Relaxed structures: Mn5Al8

In Mn5Al8, one Mn atom in 10 (next to 3 Al and 9 Mn) was replaced by Na, Hf or Ir. All runs used one cell of 26 atoms, in which the atoms and the lattice relaxed.

Mn5Al8 (R3m), spin-polarized, relaxed in HISS (doubtful):
{"group": "R3m", "cell": {"a": 13.308, "c": 8.338}, "sites": [["Al", "3a", 0, 0, 0.4727], ["Al", "9b", 0.0746, 0.1493, 0.7318], ["Al", "9b", 0.0999, 0.5499, 0.0689], ["Al", "9b", 0.2163, 0.4325, 0.227], ["Al", "18c", 0.0032, 0.36, 0.4629], ["Mn", "3a", 0, 0, 0.9815], ["Mn", "9b", 0.0928, 0.5464, 0.6935], ["Mn", "9b", 0.1635, 0.0818, 0.2355], ["Mn", "9b", 0.2135, 0.4271, 0.5877]]}

Na substituting for Mn (next to 3 Al and 9 Mn) in Mn5Al8 (R3m), 1 in 10, spin-polarized, relaxed in r2SCAN:
{"group": "R3m", "cell": {"a": 13.041, "c": 7.863}, "sites": [["Al", "3a", 0, 0, 0.4481], ["Al", "9b", 0.0739, 0.1478, 0.7369], ["Al", "9b", 0.1007, 0.5504, 0.0581], ["Al", "9b", 0.2163, 0.4326, 0.2275], ["Al", "18c", 0.0014, 0.3666, 0.4619], ["Mn", "9b", 0.088, 0.544, 0.6963], ["Mn", "9b", 0.1856, 0.0928, 0.2449], ["Mn", "9b", 0.2139, 0.4278, 0.5726], ["Na", "3a", 0, 0, 0.0359]]}

Na substituting for Mn (next to 3 Al and 9 Mn) in Mn5Al8 (R3m), 1 in 10, spin-polarized, relaxed in PBEsol:
{"group": "R3m", "cell": {"a": 12.794, "c": 7.646}, "sites": [["Al", "3a", 0, 0, 0.4411], ["Al", "9b", 0.0706, 0.1412, 0.7512], ["Al", "9b", 0.0984, 0.5492, 0.0575], ["Al", "9b", 0.2161, 0.4321, 0.2245], ["Al", "18c", 0.0027, 0.3759, 0.4583], ["Mn", "9b", 0.0886, 0.5443, 0.7065], ["Mn", "9b", 0.1842, 0.0921, 0.2413], ["Mn", "9b", 0.2149, 0.4298, 0.5627], ["Na", "3a", 0, 0, 0.0422]]}

Na substituting for Mn (next to 3 Al and 9 Mn) in Mn5Al8 (R3m), 1 in 10, spin-polarized, relaxed in HSE06:
{"group": "R3m", "cell": {"a": 13.498, "c": 8.046}, "sites": [["Al", "3a", 0, 0, 0.4534], ["Al", "9b", 0.0729, 0.1458, 0.7294], ["Al", "9b", 0.1045, 0.5522, 0.0647], ["Al", "9b", 0.2149, 0.4297, 0.2353], ["Al", "18c", 0.0043, 0.3624, 0.4531], ["Mn", "9b", 0.0919, 0.546, 0.6963], ["Mn", "9b", 0.1932, 0.0966, 0.2476], ["Mn", "9b", 0.2131, 0.4261, 0.5785], ["Na", "3a", 0, 0, 0.0363]]}

Na substituting for Mn (next to 3 Al and 9 Mn) in Mn5Al8 (R3m), 1 in 10, spin-polarized, relaxed in HISS (doubtful):
{"group": "R3m", "cell": {"a": 13.551, "c": 8.168}, "sites": [["Al", "3a", 0, 0, 0.5406], ["Al", "9b", 0.0951, 0.5476, 0.0955], ["Al", "9b", 0.1468, 0.0734, 0.2716], ["Al", "9b", 0.2195, 0.4391, 0.2633], ["Al", "18c", 0.0277, 0.3399, 0.8862], ["Mn", "9b", 0.0932, 0.5466, 0.7528], ["Mn", "9b", 0.0971, 0.1941, 0.752], ["Mn", "9b", 0.213, 0.426, 0.6359], ["Na", "3a", 0, 0, 0.9646]]}

Hf substituting for Mn (next to 3 Al and 9 Mn) in Mn5Al8 (R3m), 1 in 10, spin-polarized, relaxed in r2SCAN:
{"group": "R3m", "cell": {"a": 13.02, "c": 7.836}, "sites": [["Al", "3a", 0, 0, 0.443], ["Al", "9b", 0.0713, 0.1427, 0.7368], ["Al", "9b", 0.0994, 0.5497, 0.0648], ["Al", "9b", 0.2157, 0.4314, 0.2259], ["Al", "18c", 0.004, 0.3708, 0.4593], ["Hf", "3a", 0, 0, 0.0303], ["Mn", "9b", 0.0927, 0.5463, 0.702], ["Mn", "9b", 0.1841, 0.092, 0.2431], ["Mn", "9b", 0.2168, 0.4336, 0.5726]]}

Hf substituting for Mn (next to 3 Al and 9 Mn) in Mn5Al8 (R3m), 1 in 10, spin-polarized, relaxed in PBEsol:
{"group": "R3m", "cell": {"a": 12.73, "c": 7.739}, "sites": [["Al", "3a", 0, 0, 0.4452], ["Al", "9b", 0.0729, 0.1459, 0.741], ["Al", "9b", 0.0975, 0.5488, 0.0578], ["Al", "9b", 0.216, 0.432, 0.2206], ["Al", "18c", 0, 0.3765, 0.4649], ["Hf", "3a", 0, 0, 0.0287], ["Mn", "9b", 0.092, 0.546, 0.7091], ["Mn", "9b", 0.1776, 0.0888, 0.2437], ["Mn", "9b", 0.2174, 0.4348, 0.5615]]}

Hf substituting for Mn (next to 3 Al and 9 Mn) in Mn5Al8 (R3m), 1 in 10, spin-polarized, relaxed in HSE06 (doubtful):
{"group": "R3m", "cell": {"a": 13.407, "c": 8.05}, "sites": [["Al", "3a", 0, 0, 0.4419], ["Al", "9b", 0.0712, 0.1425, 0.7325], ["Al", "9b", 0.1021, 0.5511, 0.0654], ["Al", "9b", 0.2161, 0.4321, 0.2294], ["Al", "18c", 0.0052, 0.3638, 0.4567], ["Hf", "3a", 0, 0, 0.026], ["Mn", "9b", 0.0932, 0.5466, 0.7018], ["Mn", "9b", 0.1876, 0.0938, 0.2429], ["Mn", "9b", 0.2151, 0.4301, 0.5801]]}

Hf substituting for Mn (next to 3 Al and 9 Mn) in Mn5Al8 (R3m), 1 in 10, spin-polarized, relaxed in HISS (doubtful):
{"group": "R3m", "cell": {"a": 13.567, "c": 8.145}, "sites": [["Al", "3a", 0, 0, 0.5561], ["Al", "9b", 0.0957, 0.5479, 0.0975], ["Al", "9b", 0.1399, 0.0699, 0.2672], ["Al", "9b", 0.2189, 0.4379, 0.2562], ["Al", "18c", 0.0298, 0.3435, 0.8895], ["Hf", "3a", 0, 0, 0.9746], ["Mn", "9b", 0.0959, 0.1918, 0.7547], ["Mn", "9b", 0.0982, 0.5491, 0.7501], ["Mn", "9b", 0.2134, 0.4269, 0.6304]]}

Ir substituting for Mn (next to 3 Al and 9 Mn) in Mn5Al8 (R3m), 1 in 10, spin-polarized, relaxed in r2SCAN (doubtful):
{"group": "R3m", "cell": {"a": 12.904, "c": 7.962}, "sites": [["Al", "3a", 0, 0, 0.5371], ["Al", "9b", 0.1004, 0.5502, 0.1223], ["Al", "9b", 0.1495, 0.0747, 0.264], ["Al", "9b", 0.2151, 0.4302, 0.281], ["Al", "18c", 0.0061, 0.3759, 0.514], ["Ir", "3a", 0, 0, 0.0289], ["Mn", "9b", 0.0756, 0.1511, 0.7745], ["Mn", "9b", 0.0958, 0.5479, 0.7592], ["Mn", "9b", 0.2144, 0.4289, 0.6274]]}

Ir substituting for Mn (next to 3 Al and 9 Mn) in Mn5Al8 (R3m), 1 in 10, spin-polarized, relaxed in PBEsol:
{"group": "R3m", "cell": {"a": 12.486, "c": 7.689}, "sites": [["Al", "3a", 0, 0, 0.5366], ["Al", "9b", 0.0974, 0.5487, 0.1331], ["Al", "9b", 0.1515, 0.0758, 0.2611], ["Al", "9b", 0.214, 0.428, 0.2801], ["Al", "18c", 0.008, 0.3866, 0.5139], ["Ir", "3a", 0, 0, 0.0105], ["Mn", "9b", 0.0715, 0.1431, 0.7746], ["Mn", "9b", 0.1001, 0.55, 0.7684], ["Mn", "9b", 0.2182, 0.4364, 0.6176]]}

Ir substituting for Mn (next to 3 Al and 9 Mn) in Mn5Al8 (R3m), 1 in 10, spin-polarized, relaxed in HSE06 (doubtful):
{"group": "R3m", "cell": {"a": 13.198, "c": 8.328}, "sites": [["Al", "3a", 0, 0, 0.473], ["Al", "9b", 0.073, 0.1461, 0.7386], ["Al", "9b", 0.0958, 0.5479, 0.0563], ["Al", "9b", 0.2183, 0.4366, 0.2189], ["Al", "18c", 0.0299, 0.3347, 0.8093], ["Ir", "3a", 0, 0, 0.9688], ["Mn", "9b", 0.0926, 0.5463, 0.697], ["Mn", "9b", 0.1496, 0.0748, 0.226], ["Mn", "9b", 0.2127, 0.4254, 0.5853]]}

Ir substituting for Mn (next to 3 Al and 9 Mn) in Mn5Al8 (R3m), 1 in 10, spin-polarized, relaxed in HISS (doubtful):
{"group": "R3m", "cell": {"a": 13.239, "c": 8.394}, "sites": [["Al", "3a", 0, 0, 0.5238], ["Al", "9b", 0.1031, 0.5515, 0.1101], ["Al", "9b", 0.144, 0.072, 0.2603], ["Al", "9b", 0.215, 0.4299, 0.2735], ["Al", "18c", 0.0284, 0.3349, 0.8633], ["Ir", "3a", 0, 0, 0.031], ["Mn", "9b", 0.0754, 0.1507, 0.7729], ["Mn", "9b", 0.0925, 0.5463, 0.7471], ["Mn", "9b", 0.2132, 0.4264, 0.6366]]}
